Relaxed structures: LaPtSn

In LaPtSn, every La atom was replaced by Pr, Nd or Lu. Each began in the structure of LaPtSn, and the atoms and the lattice relaxed within its symmetry.

LaPtSn (P-62m), relaxed in PBE (VASP):
{"group": "P-62m", "cell": {"a": 7.726, "c": 4.213}, "sites": [["La", "3f", 0, 0.5871, 0], ["Pt", "1a", 0, 0, 0], ["Pt", "2d", "1/3", "2/3", 0.5], ["Sn", "3g", 0, 0.2493, 0.5]]}

LaPtSn (P-62m), relaxed in rSCAN (VASP):
{"group": "P-62m", "cell": {"a": 7.688, "c": 4.196}, "sites": [["La", "3f", 0, 0.5861, 0], ["Pt", "1a", 0, 0, 0], ["Pt", "2d", "1/3", "2/3", 0.5], ["Sn", "3g", 0, 0.248, 0.5]]}

LuPtSn (P-62m), relaxed in PBE (VASP):
{"group": "P-62m", "cell": {"a": 7.467, "c": 3.967}, "sites": [["Lu", "3f", 0, 0.5965, 0], ["Pt", "1a", 0, 0, 0], ["Pt", "2d", "1/3", "2/3", 0.5], ["Sn", "3g", 0, 0.2614, 0.5]]}

LuPtSn (P-62m), relaxed in rSCAN (VASP):
{"group": "P-62m", "cell": {"a": 7.4, "c": 3.946}, "sites": [["Lu", "3f", 0, 0.5967, 0], ["Pt", "1a", 0, 0, 0], ["Pt", "2d", "1/3", "2/3", 0.5], ["Sn", "3g", 0, 0.2611, 0.5]]}

LuPtSn (P-62m), held on the lattice of LaPtSn, relaxed in PBE (VASP):
{"group": "P-62m", "cell": {"a": 7.726, "c": 4.213}, "sites": [["Lu", "3f", 0, 0.5991, 0], ["Pt", "1a", 0, 0, 0], ["Pt", "2d", "1/3", "2/3", 0.5], ["Sn", "3g", 0, 0.261, 0.5]]}

LuPtSn (P-62m), held on the lattice of LaPtSn, relaxed in rSCAN (VASP):
{"group": "P-62m", "cell": {"a": 7.687, "c": 4.196}, "sites": [["Lu", "3f", 0, 0.6, 0], ["Pt", "1a", 0, 0, 0], ["Pt", "2d", "1/3", "2/3", 0.5], ["Sn", "3g", 0, 0.2616, 0.5]]}
